Relaxed structures: LaB5P

Films of LaB5P with (110) faces were cut to different thicknesses. Each has the bulk's composition, and bare surfaces. Indices refer to the conventional cell of the ordered crystal (P4mm). The in-plane lattice was held at the bulk's, and all atoms relaxed.

LaB5P (P4mm), relaxed in PBE (GPAW):
{"group": "P4mm", "cell": {"a": 4.203, "c": 4.819}, "sites": [["B", "1b", 0.5, 0.5, 0.2243], ["B", "4f", 0.1964, 0.5, 0.467], ["La", "1a", 0, 0, 0.0876], ["P", "1b", 0.5, 0.5, 0.82]]}

The (110) surface of LaB5P (P4mm), 5.9 Å film, relaxed in PBE (GPAW):
14
Lattice="4.8189 0 0 0 5.9434 0 0 0 17.7626" pbc="T T F"
B 2.194 0.92 6.713
B 2.194 5.023 6.713
B 3.582 0 6.971
La 4.617 2.972 7.276
P 0.646 0 7.498
B 3.021 0.826 8.433
B 3.021 5.117 8.433
B 3.021 2.145 9.33
B 3.021 3.798 9.33
P 0.646 2.972 10.265
La 4.617 0 10.487
B 3.582 2.972 10.791
B 2.194 2.052 11.049
B 2.194 3.892 11.049

The (110) surface of LaB5P (P4mm), 8.9 Å film, relaxed in PBE (GPAW):
21
Lattice="4.8189 0 0 0 5.9434 0 0 0 20.728" pbc="T T F"
B 2.058 0.909 6.641
B 2.058 5.034 6.641
B 3.439 0 6.981
La 4.133 2.972 7.134
P 0.488 0 7.399
B 2.834 0.813 8.409
B 2.834 5.131 8.409
B 2.879 2.069 9.447
B 2.879 3.875 9.447
La 0.576 0 10.364
P 1.184 2.972 10.364
B 4.04 2.972 10.364
B 2.879 2.069 11.281
B 2.879 3.875 11.281
B 2.834 0.813 12.319
B 2.834 5.131 12.319
P 0.488 0 13.329
La 4.133 2.972 13.594
B 3.439 0 13.747
B 2.058 0.909 14.087
B 2.058 5.034 14.087

The (110) surface of LaB5P (P4mm), 11.9 Å film, relaxed in PBE (GPAW) (doubtful: the cells may differ in a second way, such as a distortion that only some of them made, so their differences needn't come from the stated change):
28
Lattice="4.8189 0 0 0 5.9434 0 0 0 23.6934" pbc="T T F"
P 0.043 0 6.144
B 1.532 0.878 7.106
B 1.532 5.065 7.106
B 3.112 0 7.166
La 3.785 2.972 7.206
B 2.484 0.856 8.565
B 2.484 5.087 8.565
B 2.871 2.072 9.641
B 2.871 3.871 9.641
La 0.06 0 9.827
B 4.336 2.972 10.068
P 1.572 2.972 10.879
B 3.525 2.117 11.327
B 3.525 3.827 11.327
B 3.525 0.855 12.367
B 3.525 5.088 12.367
P 1.572 0 12.814
B 4.336 0 13.626
La 0.06 2.972 13.867
B 2.871 0.899 14.053
B 2.871 5.044 14.053
B 2.484 2.116 15.129
B 2.484 3.828 15.129
La 3.785 0 16.487
B 3.112 2.972 16.527
B 1.532 2.094 16.587
B 1.532 3.85 16.587
P 0.043 2.972 17.55
